Relaxed structures: CaTiO3

In CaTiO3, one Ca atom in 8 was replaced by Mg, Ba or Lu. All runs used one cell of 40 atoms, in which the atoms and the lattice relaxed.

Mg substituting for Ca in CaTiO3 (Pnma), 1 in 8, relaxed in r2SCAN:
40
Lattice="-5.4226 0 -5.313 5.4658 0 -5.3569 0.0216 -7.6032 -5.3349" pbc="T T T"
Ti 0.059 -7.576 -15.924
O -0.937 -7.184 -14.356
Mg 0.133 -5.702 -13.289
O -0.053 -5.702 -11.262
Ca 3.004 -5.702 -10.666
Ti 0.008 -7.592 -10.631
Ca -2.453 -5.702 -10.598
Ti 0.008 -3.813 -10.631
O 0.108 -1.899 -10.265
O -3.742 -7.389 -9.625
O 1.663 -7.296 -9.607
O 1.663 -4.108 -9.607
O -3.742 -4.016 -9.625
O -1.061 -7.237 -9.133
O -1.061 -4.168 -9.133
O 4.485 -4.221 -9.043
O -2.528 -1.887 -8.426
O 2.917 -1.914 -8.448
Ca 0.296 -5.702 -8.011
Ti -2.785 -3.792 -7.966
Ti 2.723 -3.793 -7.976
Ti -2.721 -0.008 -7.954
Ti 2.659 -0.01 -7.988
Ca -0.236 -1.933 -7.925
O -3.021 -5.702 -7.648
O 2.652 -5.702 -7.603
O 1.186 -3.499 -6.933
O -4.258 -3.416 -6.9
O 1.186 -0.385 -6.922
O 3.888 -3.474 -6.459
O 3.883 -0.231 -6.456
O -1.562 -3.571 -6.434
O -1.556 -0.328 -6.437
O -0.016 -5.702 -5.748
Ca -2.951 -1.907 -5.37
Ca 2.493 -1.894 -5.392
Ti 0.016 -3.828 -5.254
O 0.087 -1.902 -4.93
Ca -0.257 -1.869 -2.59
O 1.164 -0.302 -1.598

Mg substituting for Ca in CaTiO3 (Pnma), 1 in 8, relaxed in PBEsol:
40
Lattice="-5.4124 0 -5.2949 5.4395 0 -5.3223 0.0136 -7.573 -5.3086" pbc="T T T"
Ti 0.033 -7.551 -15.861
O -0.966 -7.155 -14.284
Mg 0.148 -5.68 -13.243
O -0.071 -5.68 -11.209
Ti -0.003 -7.561 -10.583
Ca -2.447 -5.68 -10.551
Ca 2.986 -5.68 -10.605
Ti -0.003 -3.798 -10.583
O 0.099 -1.893 -10.204
O -3.749 -7.34 -9.577
O 1.642 -7.26 -9.555
O 1.642 -4.1 -9.555
O -3.749 -4.02 -9.577
O -1.075 -7.203 -9.081
O -1.075 -4.157 -9.081
O 4.446 -4.205 -8.989
O -2.531 -1.881 -8.398
O 2.894 -1.905 -8.412
Ca 0.293 -5.68 -7.98
Ti 2.646 -0.009 -7.951
Ti -2.78 -3.777 -7.937
Ti 2.713 -3.781 -7.938
Ca -0.249 -1.923 -7.887
Ti -2.713 -0.006 -7.924
O -3.013 -5.68 -7.596
O 2.624 -5.68 -7.551
O 1.166 -3.478 -6.89
O -4.26 -3.398 -6.868
O 1.166 -0.388 -6.882
O -1.57 -3.54 -6.399
O 3.862 -3.454 -6.417
O -1.564 -0.332 -6.403
O 3.856 -0.246 -6.413
O -0.044 -5.68 -5.732
Ca -2.96 -1.897 -5.351
Ca 2.466 -1.89 -5.365
Ti 0.006 -3.809 -5.244
O 0.085 -1.894 -4.895
Ca -0.262 -1.864 -2.578
O 1.152 -0.309 -1.581

Mg substituting for Ca in CaTiO3 (Pnma), 1 in 8, relaxed in r2SCAN+SOC:
40
Lattice="-5.4225 0 -5.3128 5.4666 0 -5.3577 0.0221 -7.6022 -5.3353" pbc="T T T"
Ti 0.059 -7.575 -15.925
O -0.936 -7.183 -14.357
Mg 0.136 -5.702 -13.289
O -0.051 -5.702 -11.263
Ca 3.003 -5.702 -10.667
Ti 0.009 -7.591 -10.631
Ca -2.452 -5.702 -10.599
Ti 0.009 -3.812 -10.631
O 0.11 -1.899 -10.265
O -3.74 -7.388 -9.626
O 1.664 -7.296 -9.609
O 1.664 -4.107 -9.609
O -3.74 -4.015 -9.626
O -1.06 -7.236 -9.134
O -1.06 -4.168 -9.134
O 4.487 -4.22 -9.044
O -2.527 -1.887 -8.427
O 2.918 -1.914 -8.449
Ca 0.296 -5.702 -8.011
Ti -2.786 -3.791 -7.968
Ti 2.724 -3.792 -7.976
Ti -2.721 -0.009 -7.953
Ti 2.659 -0.01 -7.99
Ca -0.235 -1.932 -7.925
O -3.02 -5.702 -7.648
O 2.652 -5.702 -7.604
O 1.187 -3.499 -6.934
O -4.258 -3.416 -6.901
O 1.186 -0.385 -6.924
O 3.889 -3.474 -6.46
O 3.884 -0.231 -6.456
O -1.561 -3.57 -6.433
O -1.556 -0.328 -6.438
O -0.015 -5.702 -5.748
Ca -2.951 -1.907 -5.369
Ca 2.493 -1.894 -5.392
Ti 0.015 -3.828 -5.255
O 0.088 -1.902 -4.93
Ca -0.257 -1.869 -2.59
O 1.165 -0.303 -1.599

Ba substituting for Ca in CaTiO3 (Pnma), 1 in 8, relaxed in r2SCAN:
40
Lattice="-5.4966 0 -5.4381 5.4767 0 -5.4183 -0.0099 -7.6782 -5.4282" pbc="T T T"
O -1.254 -7.534 -14.828
Ba 0.043 -5.759 -13.558
O -0.115 -5.759 -11.01
Ca -2.605 -5.759 -10.855
Ca 2.876 -5.759 -10.844
Ti -0.069 -3.805 -10.808
O 0.149 -1.923 -10.443
O -3.857 -7.422 -9.726
O 1.583 -7.378 -9.686
O -3.857 -4.096 -9.726
O 1.583 -4.139 -9.686
O 4.242 -3.983 -9.39
O -1.133 -7.494 -9.256
O -1.133 -4.024 -9.256
O -2.68 -1.915 -8.527
O 2.807 -1.924 -8.517
Ca 0.102 -5.759 -8.209
Ti -2.798 -3.818 -8.181
Ti 2.634 -3.818 -8.173
Ti 2.689 -0.021 -8.171
Ca -0.257 -1.899 -8.105
O -2.678 -5.759 -7.766
O 2.67 -5.759 -7.764
O -4.257 -3.54 -6.955
O 1.172 -3.529 -7.004
O 1.23 -0.299 -6.945
O 3.96 -3.573 -6.578
O -1.527 -3.474 -6.606
O 3.96 -0.365 -6.596
O -1.526 -0.266 -6.588
O -0.107 -5.759 -5.797
Ti -0.085 -3.803 -5.466
Ca -2.968 -1.917 -5.478
Ca 2.519 -1.922 -5.468
Ti 5.402 -0.036 -5.456
Ti -0.059 -0.034 -5.38
O 0.159 -1.916 -5.015
Ca -0.247 -1.94 -2.676
Ti 2.644 -0.021 -2.745
O 1.182 -0.31 -1.576

Ba substituting for Ca in CaTiO3 (Pnma), 1 in 8, relaxed in PBEsol:
40
Lattice="-5.4662 0 -5.403 5.458 0 -5.395 -0.0041 -7.6454 -5.399" pbc="T T T"
O -1.236 -7.488 -14.747
Ba 0.068 -5.734 -13.488
O -0.112 -5.734 -10.969
Ca -2.559 -5.734 -10.775
Ca 2.898 -5.734 -10.777
Ti -0.045 -3.79 -10.751
O 0.159 -1.915 -10.372
O -3.838 -7.379 -9.68
O -3.838 -4.089 -9.68
O 1.585 -7.33 -9.642
O 1.585 -4.138 -9.642
O 4.23 -3.98 -9.344
O -1.126 -7.442 -9.207
O -1.126 -4.026 -9.207
O -2.658 -1.908 -8.493
O 2.804 -1.915 -8.489
Ca 0.135 -5.734 -8.171
Ti -2.767 -3.802 -8.123
Ti 2.643 -3.802 -8.123
Ca -0.254 -1.893 -8.056
Ti 2.695 -0.02 -8.119
O -2.678 -5.734 -7.707
O 2.666 -5.734 -7.707
O 1.164 -3.502 -6.972
O -4.244 -3.514 -6.916
O 1.218 -0.308 -6.912
O -1.524 -3.451 -6.573
O 3.941 -3.547 -6.554
O 3.938 -0.372 -6.569
O -1.521 -0.276 -6.558
O -0.107 -5.734 -5.781
Ti -0.061 -3.791 -5.431
Ca -2.95 -1.909 -5.445
Ca 2.512 -1.914 -5.441
Ti -0.041 -0.033 -5.352
Ti 5.402 -0.031 -5.427
O 0.163 -1.908 -4.973
Ca -0.25 -1.93 -2.657
Ti 2.647 -0.02 -2.724
O 1.168 -0.32 -1.573

Ba substituting for Ca in CaTiO3 (Pnma), 1 in 8, relaxed in r2SCAN+SOC:
40
Lattice="-5.4967 0 -5.4388 5.4757 0 -5.4178 -0.0105 -7.6777 -5.4283" pbc="T T T"
O -1.256 -7.534 -14.827
Ba 0.042 -5.758 -13.559
O -0.117 -5.758 -11.009
Ca -2.606 -5.758 -10.855
Ca 2.877 -5.758 -10.845
Ti -0.069 -3.804 -10.812
O 0.148 -1.923 -10.443
O -3.858 -7.421 -9.727
O 1.582 -7.377 -9.686
O -3.858 -4.096 -9.727
O 1.582 -4.139 -9.686
O 4.241 -3.983 -9.389
O -1.135 -7.493 -9.256
O -1.135 -4.023 -9.256
O -2.682 -1.915 -8.526
O 2.804 -1.923 -8.516
Ca 0.101 -5.758 -8.211
Ti -2.794 -3.818 -8.181
Ti 2.634 -3.819 -8.175
Ti 2.692 -0.021 -8.17
Ca -0.256 -1.899 -8.105
O -2.68 -5.758 -7.766
O 2.669 -5.758 -7.764
O -4.259 -3.54 -6.954
O 1.169 -3.53 -7.004
O 1.227 -0.298 -6.943
O 3.958 -3.572 -6.576
O -1.53 -3.475 -6.606
O 3.957 -0.364 -6.595
O -1.528 -0.267 -6.587
O -0.109 -5.758 -5.797
Ti -0.082 -3.803 -5.466
Ca -2.968 -1.917 -5.479
Ca 2.518 -1.922 -5.468
Ti 5.405 -0.035 -5.456
Ti -0.059 -0.035 -5.383
O 0.158 -1.916 -5.015
Ca -0.246 -1.94 -2.677
Ti 2.645 -0.02 -2.747
O 1.18 -0.309 -1.575

Lu substituting for Ca in CaTiO3 (Pnma), 1 in 8, relaxed in r2SCAN:
40
Lattice="-5.461 0 -5.3372 5.4723 0 -5.3487 0.0056 -7.6179 -5.343" pbc="T T T"
O -1.073 -7.231 -14.4
Lu 0.344 -5.713 -13.443
Ti -2.716 -7.61 -13.335
O -0.1 -5.713 -11.245
Ti 0.01 -3.796 -10.691
Ca -2.462 -5.713 -10.639
Ca 2.984 -5.713 -10.626
O 0.114 -1.899 -10.271
O 1.597 -7.309 -9.583
O 1.597 -4.118 -9.583
O -3.902 -7.232 -9.532
O -3.902 -4.194 -9.532
O -1.139 -7.273 -9.135
O -1.139 -4.154 -9.135
O 4.388 -4.195 -9.063
O -2.605 -1.909 -8.444
O 2.862 -1.9 -8.449
Ca 0.27 -5.713 -8.062
Ti -2.703 -3.795 -8.015
Ti 2.745 -3.817 -7.998
Ca -0.227 -1.9 -7.965
O -2.9 -5.713 -7.571
O 2.617 -5.713 -7.594
O -4.337 -3.517 -6.926
O 1.153 -3.498 -6.889
O 1.13 -0.292 -6.932
O -1.593 -3.51 -6.438
O 3.866 -3.479 -6.447
O -1.6 -0.33 -6.441
O 3.873 -0.299 -6.444
O -0.117 -5.713 -5.77
Ti 0.004 -7.61 -5.358
Ti 0.004 -3.817 -5.358
Ca -2.981 -1.916 -5.398
Ca 2.486 -1.893 -5.404
Ti 0.005 -0.013 -5.348
O 0.108 -1.91 -4.928
Ti -2.708 -0.014 -2.672
Ca -0.233 -1.909 -2.622
O 1.147 -0.311 -1.546

Lu substituting for Ca in CaTiO3 (Pnma), 1 in 8, relaxed in PBEsol:
40
Lattice="-5.4479 0 -5.3127 5.4582 0 -5.3233 0.0052 -7.585 -5.318" pbc="T T T"
O -1.069 -7.197 -14.33
Lu 0.349 -5.689 -13.38
Ti -2.706 -7.579 -13.271
O -0.105 -5.689 -11.197
Ca -2.443 -5.689 -10.59
Ca 2.983 -5.689 -10.57
Ti 0.014 -3.781 -10.638
O 0.119 -1.891 -10.216
O 1.594 -7.272 -9.542
O -3.89 -7.19 -9.494
O -3.89 -4.187 -9.494
O 1.594 -4.105 -9.542
O -1.133 -7.235 -9.087
O -1.133 -4.142 -9.087
O 4.379 -4.181 -9.017
O -2.595 -1.902 -8.413
O 2.858 -1.891 -8.418
Ca 0.279 -5.689 -8.028
Ti -2.696 -3.781 -7.978
Ti 2.741 -3.799 -7.958
Ca -0.237 -1.891 -7.927
O 2.607 -5.689 -7.554
O -2.892 -5.689 -7.525
O -4.333 -3.498 -6.902
O 1.145 -3.476 -6.861
O 1.12 -0.294 -6.907
O -1.598 -3.485 -6.402
O 3.851 -3.459 -6.413
O -1.602 -0.334 -6.407
O 3.855 -0.307 -6.407
O -0.127 -5.689 -5.755
Ca -2.983 -1.906 -5.375
Ca 2.47 -1.887 -5.38
Ti 0.003 -7.576 -5.333
Ti 0.003 -3.802 -5.333
Ti 0.009 -0.012 -5.32
O 0.113 -1.902 -4.898
Ti -2.701 -0.012 -2.66
Ca -0.242 -1.901 -2.609
O 1.14 -0.317 -1.543

Lu substituting for Ca in CaTiO3 (Pnma), 1 in 8, relaxed in r2SCAN+SOC:
40
Lattice="-5.4622 0 -5.3374 5.4729 0 -5.3483 0.0054 -7.6164 -5.3428" pbc="T T T"
O -1.073 -7.23 -14.398
Lu 0.344 -5.712 -13.441
Ti -2.715 -7.608 -13.337
O -0.101 -5.712 -11.245
Ti 0.009 -3.795 -10.692
Ca -2.46 -5.712 -10.639
Ca 2.984 -5.712 -10.625
O 0.114 -1.898 -10.271
O 1.597 -7.308 -9.582
O 1.597 -4.117 -9.582
O -3.903 -7.229 -9.533
O -3.903 -4.196 -9.533
O -1.139 -7.272 -9.133
O -1.139 -4.153 -9.133
O 4.389 -4.195 -9.06
O -2.606 -1.909 -8.443
O 2.862 -1.899 -8.449
Ca 0.27 -5.712 -8.062
Ti -2.703 -3.795 -8.015
Ti 2.747 -3.817 -7.999
Ca -0.228 -1.9 -7.967
O -2.902 -5.712 -7.571
O 2.617 -5.712 -7.593
O -4.339 -3.516 -6.927
O 1.152 -3.497 -6.889
O 1.128 -0.292 -6.933
O -1.597 -3.509 -6.435
O 3.865 -3.478 -6.445
O -1.602 -0.33 -6.439
O 3.871 -0.299 -6.441
O -0.12 -5.712 -5.772
Ti 0.005 -7.608 -5.359
Ti 0.005 -3.817 -5.359
Ca -2.983 -1.915 -5.398
Ca 2.485 -1.893 -5.404
Ti 0.004 -0.013 -5.349
O 0.109 -1.91 -4.928
Ti -2.708 -0.014 -2.672
Ca -0.233 -1.909 -2.624
O 1.147 -0.311 -1.546
